Relaxed structures: Re3Pt12Cu

In Re3Pt12Cu, every Cu atom was replaced by Co or Ni. Each began in the structure of Re3Pt12Cu, and the atoms and the lattice relaxed within its symmetry.

Re3Pt12Co (P4/mmm), spin-polarized, relaxed in PBEsol (doubtful: the cells may be in different spin or electronic states, so their differences needn't come from the stated change):
{"group": "P4/mmm", "cell": {"a": 3.887, "c": 15.52}, "sites": [["Co", "1b", 0, 0, 0.5], ["Pt", "1c", 0.5, 0.5, 0], ["Pt", "1d", 0.5, 0.5, 0.5], ["Pt", "2h", 0.5, 0.5, 0.252], ["Pt", "4i", 0, 0.5, 0.1261], ["Pt", "4i", 0, 0.5, 0.3767], ["Re", "1a", 0, 0, 0], ["Re", "2g", 0, 0, 0.2553]]}

Re3Pt12Co (P4/mmm), spin-polarized, relaxed in HSE06 (doubtful):
{"group": "P4/mmm", "cell": {"a": 3.931, "c": 15.501}, "sites": [["Co", "1b", 0, 0, 0.5], ["Pt", "1c", 0.5, 0.5, 0], ["Pt", "1d", 0.5, 0.5, 0.5], ["Pt", "2h", 0.5, 0.5, 0.2514], ["Pt", "4i", 0, 0.5, 0.1272], ["Pt", "4i", 0, 0.5, 0.3759], ["Re", "1a", 0, 0, 0], ["Re", "2g", 0, 0, 0.2556]]}

Re3Pt12Ni (P4/mmm), spin-polarized, relaxed in PBEsol (doubtful: the cells may be in different spin or electronic states, so their differences needn't come from the stated change):
{"group": "P4/mmm", "cell": {"a": 3.88, "c": 15.551}, "sites": [["Ni", "1b", 0, 0, 0.5], ["Pt", "1c", 0.5, 0.5, 0], ["Pt", "1d", 0.5, 0.5, 0.5], ["Pt", "2h", 0.5, 0.5, 0.2516], ["Pt", "4i", 0, 0.5, 0.126], ["Pt", "4i", 0, 0.5, 0.3764], ["Re", "1a", 0, 0, 0], ["Re", "2g", 0, 0, 0.2566]]}

Re3Pt12Ni (P4/mmm), spin-polarized, relaxed in HSE06 (doubtful):
{"group": "P4/mmm", "cell": {"a": 3.924, "c": 15.518}, "sites": [["Ni", "1b", 0, 0, 0.5], ["Pt", "1c", 0.5, 0.5, 0], ["Pt", "1d", 0.5, 0.5, 0.5], ["Pt", "2h", 0.5, 0.5, 0.2513], ["Pt", "4i", 0, 0.5, 0.1271], ["Pt", "4i", 0, 0.5, 0.3754], ["Re", "1a", 0, 0, 0], ["Re", "2g", 0, 0, 0.2563]]}
